Relaxed structures: MnRu3

Biaxial strain was applied to MnRu3 in the (001) plane. Positive strain is tensile. Indices refer to the conventional cell of the ordered crystal (Pmmn). On the hexagonal axes of the simpler crystal in which Mn and Ru aren't told apart, (001) is of the type {10-10}. The atoms and the rest of the lattice relaxed, so that the only stress is the imposed one.

MnRu3 (Pmmn), relaxed in r2SCAN (VASP):
{"group": "Pmmn", "origin": 2, "cell": {"a": 4.183, "b": 5.32, "c": 4.616}, "sites": [["Mn", "2a", 0.25, 0.25, 0.1628], ["Ru", "2b", 0.25, 0.75, 0.1568], ["Ru", "4e", 0.25, 0.5017, 0.6719]]}

MnRu3 (Pmmn), -2.4% biaxial strain in the (001) plane, relaxed in r2SCAN (VASP):
{"group": "Pmmn", "origin": 2, "cell": {"a": 4.083, "b": 5.192, "c": 4.698}, "sites": [["Mn", "2a", 0.25, 0.25, 0.1616], ["Ru", "2b", 0.25, 0.75, 0.1527], ["Ru", "4e", 0.25, 0.5025, 0.6702]]}

MnRu3 (Pmmn), -2.4% biaxial strain in the (001) plane, relaxed in PBEsol (VASP):
{"group": "Pmmn", "origin": 2, "cell": {"a": 4.066, "b": 5.162, "c": 4.668}, "sites": [["Mn", "2a", 0.25, 0.25, 0.162], ["Ru", "2b", 0.25, 0.75, 0.1534], ["Ru", "4e", 0.25, 0.5023, 0.6698]]}

MnRu3 (Pmmn), -1.2% biaxial strain in the (001) plane, relaxed in r2SCAN (VASP):
{"group": "Pmmn", "origin": 2, "cell": {"a": 4.133, "b": 5.256, "c": 4.656}, "sites": [["Mn", "2a", 0.25, 0.25, 0.1617], ["Ru", "2b", 0.25, 0.75, 0.1547], ["Ru", "4e", 0.25, 0.5022, 0.671]]}

MnRu3 (Pmmn), -1.2% biaxial strain in the (001) plane, relaxed in PBEsol (VASP):
{"group": "Pmmn", "origin": 2, "cell": {"a": 4.116, "b": 5.226, "c": 4.627}, "sites": [["Mn", "2a", 0.25, 0.25, 0.1627], ["Ru", "2b", 0.25, 0.75, 0.1555], ["Ru", "4e", 0.25, 0.502, 0.6705]]}

MnRu3 (Pmmn), +1.2% biaxial strain in the (001) plane, relaxed in r2SCAN (VASP):
{"group": "Pmmn", "origin": 2, "cell": {"a": 4.233, "b": 5.383, "c": 4.578}, "sites": [["Mn", "2a", 0.25, 0.25, 0.1638], ["Ru", "2b", 0.25, 0.75, 0.1588], ["Ru", "4e", 0.25, 0.5011, 0.6727]]}

MnRu3 (Pmmn), +1.2% biaxial strain in the (001) plane, relaxed in PBEsol (VASP):
{"group": "Pmmn", "origin": 2, "cell": {"a": 4.216, "b": 5.352, "c": 4.551}, "sites": [["Mn", "2a", 0.25, 0.25, 0.1644], ["Ru", "2b", 0.25, 0.75, 0.1595], ["Ru", "4e", 0.25, 0.501, 0.6722]]}

MnRu3 (Pmmn), +2.4% biaxial strain in the (001) plane, relaxed in r2SCAN (VASP):
{"group": "Pmmn", "origin": 2, "cell": {"a": 4.284, "b": 5.447, "c": 4.543}, "sites": [["Mn", "2a", 0.25, 0.25, 0.1642], ["Ru", "2b", 0.25, 0.75, 0.1604], ["Ru", "4e", 0.25, 0.5005, 0.6733]]}

MnRu3 (Pmmn), +2.4% biaxial strain in the (001) plane, relaxed in PBEsol (VASP):
{"group": "Pmmn", "origin": 2, "cell": {"a": 4.266, "b": 5.416, "c": 4.517}, "sites": [["Mn", "2a", 0.25, 0.25, 0.1652], ["Ru", "2b", 0.25, 0.75, 0.1611], ["Ru", "4e", 0.25, 0.5003, 0.6727]]}

MnRu3 (Pmmn), +2.4% biaxial strain in the (001) plane, other dimensions held, spin-polarized, relaxed in r2SCAN (VASP) (doubtful):
{"group": "Pmmn", "origin": 2, "cell": {"a": 4.284, "b": 5.447, "c": 4.616}, "sites": [["Mn", "2a", 0.25, 0.25, 0.1636], ["Ru", "2b", 0.25, 0.75, 0.166], ["Ru", "4e", 0.25, 0.5003, 0.6709]]}

MnRu3 (Pmmn), +2.4% biaxial strain in the (001) plane, other dimensions held, spin-polarized, relaxed in PBEsol (VASP):
{"group": "Pmmn", "origin": 2, "cell": {"a": 4.266, "b": 5.416, "c": 4.588}, "sites": [["Mn", "2a", 0.25, 0.25, 0.1649], ["Ru", "2b", 0.25, 0.75, 0.1613], ["Ru", "4e", 0.25, 0.5008, 0.6718]]}
